Relaxed structures: Mg4Ag3

One point defect at a time was put into Mg4Ag3: Mg vacancy (next to 7 Ag and 7 Mg); Mg-on-Ag antisite. The perfect cell has 28 atoms. Its lattice was held, and the atoms relaxed.

A neutral Mg vacancy (next to 7 Ag and 7 Mg) in Mg4Ag3 (R-3), 28-atom cell, relaxed in r2SCAN:
{"group": "R-3", "cell": {"a": 12.44, "c": 11.588}, "sites": [["Ag", "18f", 0.0439, 0.8053, 0.1683], ["Ag", "18f", 0.0504, 0.817, 0.6647], ["Mg", "3b", 0, 0, 0.5], ["Mg", "6c", 0, 0, 0.2347], ["Mg", "18f", 0.0448, 0.8118, 0.9196], ["Mg", "18f", 0.0512, 0.8029, 0.4151]]}

A neutral Mg vacancy (next to 7 Ag and 7 Mg) in Mg4Ag3 (R-3), 28-atom cell, relaxed in PBEsol:
{"group": "R-3", "cell": {"a": 12.372, "c": 11.517}, "sites": [["Ag", "18f", 0.043, 0.804, 0.169], ["Ag", "18f", 0.0512, 0.8174, 0.6654], ["Mg", "3b", 0, 0, 0.5], ["Mg", "6c", 0, 0, 0.2336], ["Mg", "18f", 0.044, 0.812, 0.92], ["Mg", "18f", 0.0517, 0.8029, 0.4153]]}

A neutral Mg-on-Ag antisite in Mg4Ag3 (R-3), 28-atom cell, relaxed in r2SCAN:
28
Lattice="-6.2202 -3.5912 3.8627 0 7.1825 3.8627 -6.2202 3.5912 -3.8627" pbc="T T T"
Mg -6.234 3.596 -0.978
Ag -4.483 1.629 0.065
Ag -8.79 3.07 0.114
Ag -5.356 6.086 0.065
Mg -7.13 0.909 0.919
Mg -3.443 4.133 0.854
Mg -11.51 2.661 0.999
Mg -7.994 5.662 0.954
Mg -4.376 8.645 1.002
Mg -2.75 -0.418 1.066
Ag -7.132 8.298 1.787
Ag -5.369 -1.164 1.949
Ag -9.848 0.522 1.878
Ag -1.762 2.064 1.898
Mg -6.196 3.55 1.93
Ag -10.626 5.262 1.95
Ag -2.671 6.598 2.078
Mg -8.077 -1.49 2.85
Mg -0.795 4.534 2.801
Mg -4.39 1.389 2.924
Mg -5.395 6.324 2.904
Mg -8.988 3.056 2.95
Mg -9.655 7.738 2.954
Ag -7.062 1.04 3.75
Mg -3.584 4.158 3.845
Ag -7.989 5.568 3.804
Mg -6.216 -3.588 3.858
Mg -6.347 3.538 4.839

A neutral Mg-on-Ag antisite in Mg4Ag3 (R-3), 28-atom cell, relaxed in PBEsol:
28
Lattice="-6.1858 -3.5714 3.8391 0 7.1427 3.8391 -6.1858 3.5714 -3.8391" pbc="T T T"
Mg -6.199 3.578 -0.973
Ag -4.455 1.623 0.066
Ag -8.739 3.05 0.12
Ag -5.328 6.055 0.065
Mg -3.42 4.112 0.846
Mg -7.091 0.899 0.907
Mg -7.948 5.633 0.945
Mg -11.442 2.65 0.995
Mg -4.351 8.597 0.999
Mg -2.74 -0.413 1.067
Ag -7.091 8.255 1.771
Ag -5.348 -1.158 1.937
Ag -9.791 0.523 1.867
Ag -1.752 2.055 1.882
Mg -6.163 3.526 1.917
Ag -10.558 5.233 1.942
Ag -2.662 6.561 2.07
Mg -8.038 -1.482 2.829
Mg -0.786 4.509 2.776
Mg -4.361 1.377 2.909
Mg -8.939 3.037 2.94
Mg -5.37 6.293 2.887
Mg -9.598 7.699 2.936
Ag -7.02 1.025 3.722
Mg -6.182 -3.566 3.834
Mg -3.564 4.14 3.821
Ag -7.95 5.535 3.78
Mg -6.316 3.513 4.809
